Relaxed structures: In2O3

In In2O3, every In atom was replaced by Ga or Y. Each began in the structure of In2O3, and the atoms and the lattice relaxed within its symmetry.

In2O3 (Pbcn), relaxed in PBE (VASP):
{"group": "Pbcn", "cell": {"a": 8.087, "b": 5.593, "c": 5.685}, "sites": [["In", "8d", 0.1145, 0.2477, 0.5282], ["O", "4c", 0, 0.0417, 0.25], ["O", "8d", 0.1507, 0.3901, 0.8959]]}

Ga2O3 (Pbcn), relaxed in PBE (VASP):
{"group": "Pbcn", "cell": {"a": 7.465, "b": 5.079, "c": 5.192}, "sites": [["Ga", "8d", 0.1139, 0.2475, 0.5275], ["O", "4c", 0, 0.0462, 0.25], ["O", "8d", 0.1535, 0.3923, 0.8977]]}

Y2O3 (Pbcn), relaxed in PBE (VASP):
{"group": "Pbcn", "cell": {"a": 8.371, "b": 5.787, "c": 5.903}, "sites": [["O", "4c", 0, 0.0421, 0.25], ["O", "8d", 0.1494, 0.3912, 0.897], ["Y", "8d", 0.1146, 0.2474, 0.5275]]}

Y2O3 (Pbcn), held on the lattice of In2O3, relaxed in PBE (VASP):
{"group": "Pbcn", "cell": {"a": 8.086, "b": 5.593, "c": 5.685}, "sites": [["O", "4c", 0, 0.044, 0.25], ["O", "8d", 0.1481, 0.3912, 0.8964], ["Y", "8d", 0.1177, 0.2467, 0.5296]]}
